Monoclinic LaY4LuO9 from first principles

The starting structure is that of Y2O3 (C2/m), with 1/6 of the Y replaced by Lu and 1/6 of the Y replaced by La in one ordered arrangement.

Method
The geometry is from r2SCAN (VASP, 520 eV cutoff) under symmetry constraints. Single-point runs followed with the hybrid HSE06 (VASP). Values from PBEsol (VASP) follow a separate relaxation.

Computing times, on virtual CPUs of a shared Intel Xeon server
Method | k-points | One run
r2SCAN (VASP) | 7×7×3 | not given
r2SCAN (GPAW) | 7×7×3 | 59 min on 8 CPUs
PBEsol (VASP) | 7×7×3 | not given
SCAN (VASP) | 7×7×3 | not given
TASK (VASP) | 7×7×3 | not given
ωB97X (VASP) | 4×4×2 | not given
HSE06 (VASP) | 4×4×2 | not given
One run is the wall time to compute the 15-atom cell from scratch, at fixed geometry with those k-points, plus any analysis of its bands, orbitals and charges, which differs between methods.

Structure
The crystal is monoclinic (Cm). Its primitive cell in POSCAR format:
LaY4LuO9
1.0
0 -3.5246 0
-6.9867 1.7623 -0.0658
1.4418 0 -8.558
O Y La Lu
9 4 1 1
Direct
0.1344 0.2688 0.2856
0.8155 0.6309 0.0174
0.8047 0.6095 0.3622
0.4809 0.9619 0.3633
0.5341 0.0681 0.6651
0.4877 0.9755 0.988
0.1692 0.3385 0.9768
0.2099 0.4197 0.6201
0.8714 0.7429 0.7093
0.6377 0.2754 0.491
0.3671 0.7341 0.5159
0.0305 0.061 0.816
0.3047 0.6094 0.859
0.9601 0.9203 0.1907
0.6921 0.3842 0.1395

Properties
Property | r2SCAN | HSE06 | PBEsol
Band gap (eV) | 4.35 | 5.42 | 3.77
Formation energy (eV/atom) | −3.836 | n/a | −3.601
Volume per atom (Å³) | 14.07 | n/a | 13.78
Harmonic-mean electron mass (m_e) | 1.115 | n/a | 1.053

In r2SCAN the gap is indirect; the valence edge is mainly O p. ωB97X typically makes a semiconductor's gap 4.2 eV too wide. The hybrid ωB97X in the program VASP disagrees on the band gap, giving 10.69 eV.

Stability
At 0 K, the machine-learned potential SevenNet-0 finds no imaginary vibration in a supercell of 30 atoms.